Relaxed structures: InSbS

In InSbS, every Sb atom was replaced by P or As. Each began in the structure of InSbS, and the atoms and the lattice relaxed within its symmetry.

InSbS (C2/m), relaxed in rev-vdW-DF2 (VASP):
{"group": "C2/m", "cell": {"a": 12.218, "b": 4.018, "c": 7.832, "beta": 114.34}, "sites": [["In", "4i", 0.1727, 0, 0.1012], ["S", "4i", 0.1076, 0.5, 0.8755], ["Sb", "4i", 0.1557, 0, 0.4476]]}

InSbS (C2/m), relaxed in HSE06+D3(BJ) (VASP):
{"group": "C2/m", "cell": {"a": 11.948, "b": 3.939, "c": 7.603, "beta": 114.36}, "sites": [["In", "4i", 0.1708, 0, 0.0993], ["S", "4i", 0.1068, 0.5, 0.8709], ["Sb", "4i", 0.1552, 0, 0.4502]]}

InPS (C2/m), relaxed in rev-vdW-DF2 (VASP):
{"group": "C2/m", "cell": {"a": 11.821, "b": 3.615, "c": 7.612, "beta": 113.3}, "sites": [["In", "4i", 0.1777, 0, 0.1219], ["P", "4i", 0.1796, 0, 0.4556], ["S", "4i", 0.0991, 0.5, 0.8722]]}

InPS (C2/m), relaxed in HSE06+D3(BJ) (VASP):
{"group": "C2/m", "cell": {"a": 11.558, "b": 3.545, "c": 7.461, "beta": 112.85}, "sites": [["In", "4i", 0.1764, 0, 0.1221], ["P", "4i", 0.1799, 0, 0.4573], ["S", "4i", 0.0989, 0.5, 0.8712]]}

InAsS (C2/m), relaxed in rev-vdW-DF2 (VASP):
{"group": "C2/m", "cell": {"a": 11.931, "b": 3.785, "c": 7.676, "beta": 114.04}, "sites": [["As", "4i", 0.1699, 0, 0.4515], ["In", "4i", 0.1758, 0, 0.1139], ["S", "4i", 0.1014, 0.5, 0.8727]]}

InAsS (C2/m), relaxed in HSE06+D3(BJ) (VASP):
{"group": "C2/m", "cell": {"a": 11.647, "b": 3.705, "c": 7.499, "beta": 113.32}, "sites": [["As", "4i", 0.1702, 0, 0.4544], ["In", "4i", 0.1747, 0, 0.1147], ["S", "4i", 0.1012, 0.5, 0.8723]]}

InAsS (C2/m), held on the lattice of InSbS, relaxed in r2SCAN+D3(BJ) (VASP):
{"group": "C2/m", "cell": {"a": 12.242, "b": 3.988, "c": 7.876, "beta": 112.86}, "sites": [["As", "4i", 0.1762, 0, 0.4491], ["In", "4i", 0.1869, 0, 0.1236], ["S", "4i", 0.1112, 0.5, 0.9074]]}

InAsS (C2/m), held on the lattice of InSbS, relaxed in rev-vdW-DF2 (VASP):
{"group": "C2/m", "cell": {"a": 12.219, "b": 4.018, "c": 7.832, "beta": 114.34}, "sites": [["As", "4i", 0.1735, 0, 0.4486], ["In", "4i", 0.1834, 0, 0.1182], ["S", "4i", 0.107, 0.5, 0.8941]]}

InAsS (C2/m), held on the lattice of InSbS, relaxed in HSE06+D3(BJ) (VASP):
{"group": "C2/m", "cell": {"a": 11.948, "b": 3.939, "c": 7.605, "beta": 114.36}, "sites": [["As", "4i", 0.1734, 0, 0.451], ["In", "4i", 0.1808, 0, 0.116], ["S", "4i", 0.1059, 0.5, 0.8887]]}
